Relaxed structures: La2GaSi3

The amount of K in La2GaSi3 was varied, by putting it in place of one La atom (next to 4 Ga and 8 Si) in cells of 24 and 12 atoms. In each cell the atoms and the lattice relaxed.

La2GaSi3 (Fmmm), relaxed in PBEsol (our DFT code):
{"group": "Fmmm", "cell": {"a": 8.261, "b": 8.625, "c": 14.361}, "sites": [["Ga", "8i", 0, 0, 0.3336], ["La", "8f", 0.25, 0.25, 0.25], ["La", "8h", 0, 0.2464, 0], ["Si", "8i", 0, 0, 0.1657], ["Si", "16n", 0.2473, 0, 0.0826]]}

La2GaSi3 (Fmmm), relaxed in SG4 (VASP):
{"group": "Fmmm", "cell": {"a": 8.253, "b": 8.584, "c": 14.342}, "sites": [["Ga", "8i", 0, 0, 0.3336], ["La", "8f", 0.25, 0.25, 0.25], ["La", "8h", 0, 0.2464, 0], ["Si", "8i", 0, 0, 0.1656], ["Si", "16n", 0.2473, 0, 0.0826]]}

La2GaSi3 (Fmmm), relaxed in r2SCAN+SOC (our DFT code):
{"group": "Fmmm", "cell": {"a": 8.291, "b": 8.884, "c": 14.395}, "sites": [["Ga", "8i", 0, 0, 0.3336], ["La", "8f", 0.25, 0.25, 0.25], ["La", "8h", 0, 0.2463, 0], ["Si", "8i", 0, 0, 0.1656], ["Si", "16n", 0.247, 0, 0.0826]]}

La2GaSi3 (Fmmm), relaxed in HSE06 (our DFT code):
{"group": "Fmmm", "cell": {"a": 8.279, "b": 8.798, "c": 14.403}, "sites": [["Ga", "8i", 0, 0, 0.3337], ["La", "8f", 0.25, 0.25, 0.25], ["La", "8h", 0, 0.246, 0], ["Si", "8i", 0, 0, 0.1657], ["Si", "16n", 0.2466, 0, 0.0825]]}

La2GaSi3 (Fmmm), relaxed in HISS+SOC (our DFT code):
{"group": "Fmmm", "cell": {"a": 8.23, "b": 8.867, "c": 14.285}, "sites": [["Ga", "8i", 0, 0, 0.3336], ["La", "8f", 0.25, 0.25, 0.25], ["La", "8h", 0, 0.246, 0], ["Si", "8i", 0, 0, 0.1658], ["Si", "16n", 0.2467, 0, 0.0826]]}

K substituting for La (next to 4 Ga and 8 Si) in La2GaSi3 (Fmmm), 12.5% K, relaxed in r2SCAN (our DFT code):
{"group": "C222", "cell": {"a": 9.029, "b": 14.294, "c": 8.285}, "sites": [["Ga", "8l", 0.2448, 0.4165, 0.2492], ["K", "2a", 0, 0, 0], ["La", "2b", 0, 0.5, 0], ["La", "2c", 0, 0.5, 0.5], ["La", "2d", 0, 0, 0.5], ["La", "8l", 0.0043, 0.2488, 0.7503], ["Si", "8l", 0.2475, 0.332, 0.9958], ["Si", "8l", 0.2478, 0.1672, 0.5008], ["Si", "8l", 0.2496, 0.4143, 0.747]]}

K substituting for La (next to 4 Ga and 8 Si) in La2GaSi3 (Fmmm), 12.5% K, relaxed in PBEsol (our DFT code):
{"group": "C222", "cell": {"a": 8.748, "b": 14.333, "c": 8.236}, "sites": [["Ga", "8l", 0.2476, 0.4167, 0.249], ["K", "2a", 0, 0, 0], ["La", "2b", 0, 0.5, 0], ["La", "2c", 0, 0.5, 0.5], ["La", "2d", 0, 0, 0.5], ["La", "8l", 0.0038, 0.2488, 0.7498], ["Si", "8l", 0.2473, 0.3318, 0.9963], ["Si", "8l", 0.2481, 0.4147, 0.7471], ["Si", "8l", 0.2493, 0.1673, 0.5005]]}

K substituting for La (next to 4 Ga and 8 Si) in La2GaSi3 (Fmmm), 12.5% K, relaxed in SG4 (VASP):
{"group": "C222", "cell": {"a": 8.701, "b": 14.319, "c": 8.227}, "sites": [["Ga", "8l", 0.2485, 0.4168, 0.2489], ["K", "2a", 0, 0, 0], ["La", "2b", 0, 0.5, 0], ["La", "2c", 0, 0.5, 0.5], ["La", "2d", 0, 0, 0.5], ["La", "8l", 0.0038, 0.2488, 0.7496], ["Si", "8l", 0.2467, 0.3317, 0.9963], ["Si", "8l", 0.2478, 0.4146, 0.7472], ["Si", "8l", 0.2494, 0.1674, 0.5005]]}

K substituting for La (next to 4 Ga and 8 Si) in La2GaSi3 (Fmmm), 12.5% K, relaxed in r2SCAN+SOC (our DFT code):
{"group": "C222", "cell": {"a": 9.023, "b": 14.286, "c": 8.293}, "sites": [["Ga", "8l", 0.2449, 0.4164, 0.2492], ["K", "2a", 0, 0, 0], ["La", "2b", 0, 0.5, 0], ["La", "2c", 0, 0.5, 0.5], ["La", "2d", 0, 0, 0.5], ["La", "8l", 0.0044, 0.2488, 0.7503], ["Si", "8l", 0.2474, 0.3321, 0.9957], ["Si", "8l", 0.2478, 0.1671, 0.5008], ["Si", "8l", 0.2495, 0.4143, 0.747]]}

K substituting for La (next to 4 Ga and 8 Si) in La2GaSi3 (Fmmm), 12.5% K, relaxed in HSE06 (our DFT code):
{"group": "C222", "cell": {"a": 8.945, "b": 14.272, "c": 8.288}, "sites": [["Ga", "8l", 0.2463, 0.4165, 0.2488], ["K", "2a", 0, 0, 0], ["La", "2b", 0, 0.5, 0], ["La", "2c", 0, 0.5, 0.5], ["La", "2d", 0, 0, 0.5], ["La", "8l", 0.0046, 0.2491, 0.7498], ["Si", "8l", 0.247, 0.3321, 0.9953], ["Si", "8l", 0.2482, 0.1671, 0.5007], ["Si", "8l", 0.2498, 0.4142, 0.7468]]}

K substituting for La (next to 4 Ga and 8 Si) in La2GaSi3 (Fmmm), 12.5% K, relaxed in HISS+SOC (our DFT code):
{"group": "C222", "cell": {"a": 9.028, "b": 14.213, "c": 8.193}, "sites": [["Ga", "8l", 0.2448, 0.4168, 0.2489], ["K", "2a", 0, 0, 0], ["La", "2b", 0, 0.5, 0], ["La", "2c", 0, 0.5, 0.5], ["La", "2d", 0, 0, 0.5], ["La", "8l", 0.0045, 0.2495, 0.75], ["Si", "8l", 0.2474, 0.1675, 0.5008], ["Si", "8l", 0.2479, 0.3319, 0.9954], ["Si", "8l", 0.2491, 0.0854, 0.7471]]}

K substituting for La (next to 4 Ga and 8 Si) in La2GaSi3 (Fmmm), 25% K, relaxed in r2SCAN (our DFT code):
{"group": "F222", "cell": {"a": 8.188, "b": 9.177, "c": 14.358}, "sites": [["Ga", "8g", 0, 0, 0.3327], ["K", "4c", 0.25, 0.25, 0.25], ["La", "4d", 0.25, 0.25, 0.75], ["La", "8f", 0, 0.246, 0], ["Si", "8g", 0, 0, 0.1642], ["Si", "16k", 0.2479, 0.0026, 0.9185]]}

K substituting for La (next to 4 Ga and 8 Si) in La2GaSi3 (Fmmm), 25% K, relaxed in PBEsol (our DFT code):
{"group": "F222", "cell": {"a": 8.163, "b": 8.896, "c": 14.349}, "sites": [["Ga", "8g", 0, 0, 0.3326], ["K", "4c", 0.25, 0.25, 0.25], ["La", "4d", 0.25, 0.25, 0.75], ["La", "8f", 0, 0.246, 0], ["Si", "8g", 0, 0, 0.1643], ["Si", "16k", 0.2482, 0.0032, 0.9184]]}

K substituting for La (next to 4 Ga and 8 Si) in La2GaSi3 (Fmmm), 25% K, relaxed in SG4 (VASP):
{"group": "F222", "cell": {"a": 8.163, "b": 8.851, "c": 14.321}, "sites": [["Ga", "8g", 0, 0, 0.3325], ["K", "4c", 0.25, 0.25, 0.25], ["La", "4d", 0.25, 0.25, 0.75], ["La", "8f", 0, 0.246, 0], ["Si", "8g", 0, 0, 0.1641], ["Si", "16k", 0.2482, 0.0033, 0.9184]]}

K substituting for La (next to 4 Ga and 8 Si) in La2GaSi3 (Fmmm), 25% K, relaxed in r2SCAN+SOC (our DFT code):
{"group": "F222", "cell": {"a": 8.192, "b": 9.171, "c": 14.346}, "sites": [["Ga", "8g", 0, 0, 0.3328], ["K", "4c", 0.25, 0.25, 0.25], ["La", "4d", 0.25, 0.25, 0.75], ["La", "8f", 0, 0.2459, 0], ["Si", "8g", 0, 0, 0.1643], ["Si", "16k", 0.2479, 0.0026, 0.9184]]}

K substituting for La (next to 4 Ga and 8 Si) in La2GaSi3 (Fmmm), 25% K, relaxed in HSE06 (our DFT code):
{"group": "F222", "cell": {"a": 8.188, "b": 9.099, "c": 14.342}, "sites": [["Ga", "8g", 0, 0, 0.3326], ["K", "4c", 0.25, 0.25, 0.25], ["La", "4d", 0.25, 0.25, 0.75], ["La", "8f", 0, 0.2457, 0], ["Si", "8g", 0, 0, 0.1641], ["Si", "16k", 0.2476, 0.0023, 0.9184]]}

K substituting for La (next to 4 Ga and 8 Si) in La2GaSi3 (Fmmm), 25% K, relaxed in HISS+SOC (our DFT code):
{"group": "F222", "cell": {"a": 8.144, "b": 9.153, "c": 14.244}, "sites": [["Ga", "8g", 0, 0, 0.3327], ["K", "4c", 0.25, 0.25, 0.25], ["La", "4d", 0.25, 0.25, 0.75], ["La", "8f", 0, 0.2458, 0], ["Si", "8g", 0, 0, 0.1644], ["Si", "16k", 0.2477, 0.0017, 0.9182]]}
